Relaxed structures: HfTaN2

In HfTaN2, every Hf atom was replaced by Ti or Zr. Each began in the structure of HfTaN2, and the atoms and the lattice relaxed within its symmetry.

HfTaN2 (P-3m1), relaxed in LDA (ABINIT):
{"group": "P-3m1", "cell": {"a": 2.95, "c": 5.746}, "sites": [["Hf", "1a", 0, 0, 0], ["N", "2d", "1/3", "2/3", 0.2582], ["Ta", "1b", 0, 0, 0.5]]}

HfTaN2 (P-3m1), relaxed in r2SCAN (VASP):
{"group": "P-3m1", "cell": {"a": 3.002, "c": 5.81}, "sites": [["Hf", "1a", 0, 0, 0], ["N", "2d", "1/3", "2/3", 0.2553], ["Ta", "1b", 0, 0, 0.5]]}

HfTaN2 (P-3m1), relaxed in optB88-vdW (CP2K):
{"group": "P-3m1", "cell": {"a": 3.004, "c": 5.827}, "sites": [["Hf", "1a", 0, 0, 0], ["N", "2d", "1/3", "2/3", 0.2574], ["Ta", "1b", 0, 0, 0.5]]}

TiTaN2 (P-3m1), relaxed in PBEsol (VASP):
{"group": "P-3m1", "cell": {"a": 2.906, "c": 5.55}, "sites": [["N", "2d", "1/3", "2/3", 0.2407], ["Ta", "1b", 0, 0, 0.5], ["Ti", "1a", 0, 0, 0]]}

TiTaN2 (P-3m1), relaxed in LDA (ABINIT):
{"group": "P-3m1", "cell": {"a": 2.88, "c": 5.501}, "sites": [["N", "2d", "1/3", "2/3", 0.2415], ["Ta", "1b", 0, 0, 0.5], ["Ti", "1a", 0, 0, 0]]}

TiTaN2 (P-3m1), relaxed in r2SCAN (VASP):
{"group": "P-3m1", "cell": {"a": 2.93, "c": 5.566}, "sites": [["N", "2d", "1/3", "2/3", 0.2397], ["Ta", "1b", 0, 0, 0.5], ["Ti", "1a", 0, 0, 0]]}

TiTaN2 (P-3m1), relaxed in optB88-vdW (CP2K):
{"group": "P-3m1", "cell": {"a": 2.935, "c": 5.568}, "sites": [["N", "2d", "1/3", "2/3", 0.2428], ["Ta", "1b", 0, 0, 0.5], ["Ti", "1a", 0, 0, 0]]}

ZrTaN2 (P-3m1), relaxed in LDA (ABINIT):
{"group": "P-3m1", "cell": {"a": 2.975, "c": 5.8}, "sites": [["N", "2d", "1/3", "2/3", 0.2686], ["Ta", "1b", 0, 0, 0.5], ["Zr", "1a", 0, 0, 0]]}

ZrTaN2 (P-3m1), relaxed in r2SCAN (VASP):
{"group": "P-3m1", "cell": {"a": 3.024, "c": 5.867}, "sites": [["N", "2d", "1/3", "2/3", 0.2696], ["Ta", "1b", 0, 0, 0.5], ["Zr", "1a", 0, 0, 0]]}

ZrTaN2 (P-3m1), relaxed in optB88-vdW (CP2K):
{"group": "P-3m1", "cell": {"a": 3.028, "c": 5.877}, "sites": [["N", "2d", "1/3", "2/3", 0.2708], ["Ta", "1b", 0, 0, 0.5], ["Zr", "1a", 0, 0, 0]]}

TiTaN2 (P-3m1), held on the lattice of HfTaN2, relaxed in PBEsol (VASP):
{"group": "P-3m1", "cell": {"a": 2.98, "c": 5.804}, "sites": [["N", "2d", "1/3", "2/3", 0.2451], ["Ta", "1b", 0, 0, 0.5], ["Ti", "1a", 0, 0, 0]]}

TiTaN2 (P-3m1), held on the lattice of HfTaN2, relaxed in LDA (ABINIT):
{"group": "P-3m1", "cell": {"a": 2.95, "c": 5.747}, "sites": [["N", "2d", "1/3", "2/3", 0.2456], ["Ta", "1b", 0, 0, 0.5], ["Ti", "1a", 0, 0, 0]]}

TiTaN2 (P-3m1), held on the lattice of HfTaN2, relaxed in r2SCAN (VASP):
{"group": "P-3m1", "cell": {"a": 3.001, "c": 5.812}, "sites": [["N", "2d", "1/3", "2/3", 0.2431], ["Ta", "1b", 0, 0, 0.5], ["Ti", "1a", 0, 0, 0]]}

TiTaN2 (P-3m1), held on the lattice of HfTaN2, relaxed in optB88-vdW (CP2K):
{"group": "P-3m1", "cell": {"a": 3.004, "c": 5.827}, "sites": [["N", "2d", "1/3", "2/3", 0.2476], ["Ta", "1b", 0, 0, 0.5], ["Ti", "1a", 0, 0, 0]]}
